Computed properties of InGaSb2 (Cc)

InGaSb2 was modelled from InGaSb2 (P3m1; itself made from InP by substitution) by rearranging the Ga and In atoms into a pattern of space group Cc.

VASP relaxed the cell in PBEsol, with PBE PAW potentials (Ga_d, In_d, Sb), a 450 eV cutoff, Gaussian smearing of 0.02 eV. A copy was also relaxed with the machine-learned potential PET-MAD-S 1.6+D3(BJ).

Computing times, on virtual CPUs of a shared server
Method | k-points | One run
PBEsol (VASP) | 3×3×3 | 6.3 min on 2 CPUs
PET-MAD-S 1.6+D3(BJ) | n/a | under 1 s on 1 CPU
One run is the wall time to compute the 16-atom cell from scratch, at fixed geometry with those k-points, plus any analysis of its bands, orbitals and charges, which differs between methods.

The crystal is monoclinic (Cc). Its primitive cell in POSCAR format:
InGaSb2
1.0
-4.4502 0 -7.3361
4.4749 0 -7.3512
4.4626 -7.7057 -0.0075
Ga In Sb
4 4 8
Direct
0.6624 0.324 0.836
0.6709 0.3308 0.3361
0.7431 0.7433 0.9973
0.2515 0.2502 0.4973
0.1663 0.8347 0.8337
0.1579 0.828 0.3344
0.7402 0.7457 0.499
0.2493 0.2517 0.9997
0.5727 0.5472 0.0051
0.5628 0.5417 0.5078
0.0473 0.0725 0.9964
0.059 0.0771 0.4939
0.4843 0.1356 0.8283
0.4818 0.1543 0.3395
0.9676 0.6523 0.8369
0.9717 0.6328 0.3256

In has 4 Sb at 2.78 to 2.82 Å; Ga has 4 Sb at 2.64 to 2.70 Å.

Property | PBEsol | PET-MAD-S 1.6+D3(BJ)
Formation energy (eV/atom) | −0.065 | −0.179
Volume per atom (Å³) | 31.57 | 31.39
Bulk modulus (GPa) | n/a | 46

It has no band gap in PBEsol.

At 0 K, PET-MAD-S 1.6+D3(BJ) finds no imaginary vibration at the zone centre.